Trigonal Y2RuNi3 from first principles

This crystal was derived from Y2IrNi3 (R-3m) by replacing Ir by Ru.

How was it computed?
Structure relaxed by r2SCAN in our DFT code. Relaxed separately: the hybrid HSE06 (our DFT code), PBEsol (our DFT code) and the hybrid HISS+SOC (our DFT code).

Computing times, on virtual CPUs of a shared AMD EPYC server
Method | k-points | One run
r2SCAN (our DFT code) | 9×9×9 | 43 s on 1 CPU
r2SCAN (VASP) | 9×9×9 | not given
PBEsol (our DFT code) | 9×9×9 | 27 s on 1 CPU
revTPSS (VASP) | 9×9×9 | not given
TM (VASP) | 9×9×9 | not given
HSE06 (our DFT code) | 7×7×7 | 41 s on 4 CPUs
HISS+SOC (our DFT code) | 7×7×7 | 90 s on 16 CPUs
One run is the wall time to compute the 6-atom cell from scratch, at fixed geometry with those k-points, plus any analysis of its bands, orbitals and charges, which differs between methods.

The properties listed below are for a state with no moment on Ni. HSE06 tends to make a metal's bands too wide and its moments too large, so a GGA is often nearer to measurement. HISS+SOC tends to make a metal's bands too wide and its moments too large, so a GGA is often nearer to measurement. HISS is a doubly range-separated hybrid on PBE, with exact exchange only at middle range. The density of states is a broadened average over interpolated bands, and can be 20% or more from the value at the Fermi level itself.

What does the calculation predict?
Property | Method and value
Formation energy (eV/atom) | r2SCAN gives −0.353, HSE06 gives −0.312, PBEsol gives −0.382
Volume per atom (Å³) | r2SCAN gives 15.68, HSE06 gives 15.61, PBEsol gives 15.33, HISS+SOC gives 15.51
Bulk modulus (GPa) | HSE06 gives 137, PBEsol gives 146
Density of states at E_F (states/eV per atom) | r2SCAN gives 0.83, HSE06 gives 0.63, PBEsol gives 0.87, HISS+SOC gives 0.63
Shear modulus (GPa) | HSE06 gives 37, PBEsol gives 52
Debye temperature from elasticity (K) | HSE06 gives 289, PBEsol gives 338
Highest phonon at Γ (cm⁻¹) | r2SCAN gives 254, HSE06 gives 259, PBEsol gives 268, HISS+SOC gives 265

It has no band gap in r2SCAN, and the states at the Fermi level are mainly Ni d and Ru d. It has none in HSE06 or HISS+SOC either.

What is known of its stability?
At 0 K, r2SCAN finds no imaginary vibration at the zone centre.

Where are the atoms?
The crystal is trigonal (R-3m). Its primitive cell in POSCAR format:
Y2RuNi3
1.0
2.5212 1.4556 4.2714
-2.5212 1.4556 4.2714
0 -2.9113 4.2714
Ni Y Ru
3 2 1
Direct
0 0 0.5
0.5 0 0
0 0.5 0
0.3758 0.3758 0.3758
0.6242 0.6242 0.6242
0 0 0